Relaxed structures: Ba4AlFeNb2O12

A uniaxial stress strained Ba4AlFeNb2O12 along [010]. Positive strain is tensile. Indices refer to the conventional cell of the ordered crystal (Amm2). On the tetragonal axes of the simpler crystal in which Al and Fe aren't told apart, [010] is of the type <100>. The atoms and the rest of the lattice relaxed, so that the only stress is the imposed one.

Ba4AlFeNb2O12 (Amm2), spin-polarized, relaxed in PBE (GPAW):
{"group": "Amm2", "cell": {"a": 8.231, "b": 8.082, "c": 8.16}, "sites": [["Al", "2a", 0, 0, 0.5366], ["Ba", "8f", 0.2272, 0.2494, 0.7886], ["Fe", "2a", 0, 0, 0.0379], ["Nb", "2b", 0.5, 0, 0.0469], ["Nb", "2b", 0.5, 0, 0.5463], ["O", "2a", 0, 0, 0.2938], ["O", "2a", 0, 0, 0.776], ["O", "2b", 0.5, 0, 0.2808], ["O", "2b", 0.5, 0, 0.7804], ["O", "4c", 0.2599, 0, 0.5338], ["O", "4c", 0.2624, 0, 0.0328], ["O", "4d", 0, 0.2427, 0.5361], ["O", "4e", 0.5, 0.2499, 0.5307]]}

Ba4AlFeNb2O12 (Amm2), +1.5% uniaxial strain along [010], spin-polarized, relaxed in PBE (GPAW):
{"group": "Amm2", "cell": {"a": 8.193, "b": 8.203, "c": 8.119}, "sites": [["Al", "2a", 0, 0, 0.5363], ["Ba", "8f", 0.2273, 0.2495, 0.7881], ["Fe", "2a", 0, 0, 0.0372], ["Nb", "2b", 0.5, 0, 0.0454], ["Nb", "2b", 0.5, 0, 0.5449], ["O", "2a", 0, 0, 0.2924], ["O", "2a", 0, 0, 0.7774], ["O", "2b", 0.5, 0, 0.2819], ["O", "2b", 0.5, 0, 0.7815], ["O", "4c", 0.2593, 0, 0.5338], ["O", "4c", 0.2618, 0, 0.0328], ["O", "4d", 0, 0.241, 0.536], ["O", "4e", 0.5, 0.25, 0.0329]]}

Ba4AlFeNb2O12 (Amm2), +3% uniaxial strain along [010], spin-polarized, relaxed in PBE (GPAW) (doubtful):
{"group": "Amm2", "cell": {"a": 8.158, "b": 8.324, "c": 8.077}, "sites": [["Al", "2a", 0, 0, 0.536], ["Ba", "8f", 0.2276, 0.2496, 0.7876], ["Fe", "2a", 0, 0, 0.0364], ["Nb", "2b", 0.5, 0, 0.0441], ["Nb", "2b", 0.5, 0, 0.5437], ["O", "2a", 0, 0, 0.2904], ["O", "2a", 0, 0, 0.7793], ["O", "2b", 0.5, 0, 0.283], ["O", "2b", 0.5, 0, 0.7824], ["O", "4c", 0.2588, 0, 0.5339], ["O", "4c", 0.2613, 0, 0.0329], ["O", "4d", 0, 0.2385, 0.5359], ["O", "4e", 0.5, 0.2499, 0.0345]]}

Ba4AlFeNb2O12 (Amm2), +4.5% uniaxial strain along [010], spin-polarized, relaxed in PBE (GPAW) (doubtful):
{"group": "Amm2", "cell": {"a": 8.132, "b": 8.445, "c": 8.027}, "sites": [["Al", "2a", 0, 0, 0.5359], ["Ba", "8f", 0.228, 0.25, 0.7863], ["Fe", "2a", 0, 0, 0.036], ["Nb", "2b", 0.5, 0, 0.0375], ["Nb", "2b", 0.5, 0, 0.5374], ["O", "2a", 0, 0, 0.2893], ["O", "2a", 0, 0, 0.7822], ["O", "2b", 0.5, 0, 0.2858], ["O", "2b", 0.5, 0, 0.7852], ["O", "4c", 0.2585, 0, 0.5356], ["O", "4c", 0.2608, 0, 0.0354], ["O", "4d", 0, 0.2355, 0.536], ["O", "4e", 0.5, 0.2496, 0.0359]]}

Ba4AlFeNb2O12 (Amm2), +4.5% uniaxial strain along [010], other dimensions held, spin-polarized, relaxed in PBE (GPAW) (doubtful):
{"group": "Amm2", "cell": {"a": 8.231, "b": 8.445, "c": 8.16}, "sites": [["Al", "2a", 0, 0, 0.537], ["Ba", "8f", 0.2273, 0.2496, 0.7887], ["Fe", "2a", 0, 0, 0.0367], ["Nb", "2b", 0.5, 0, 0.0474], ["Nb", "2b", 0.5, 0, 0.5469], ["O", "2a", 0, 0, 0.2854], ["O", "2a", 0, 0, 0.7823], ["O", "2b", 0.5, 0, 0.2808], ["O", "2b", 0.5, 0, 0.78], ["O", "4c", 0.2609, 0, 0.5325], ["O", "4c", 0.2627, 0, 0.0314], ["O", "4d", 0, 0.2329, 0.5358], ["O", "4e", 0.5, 0.2494, 0.0347]]}
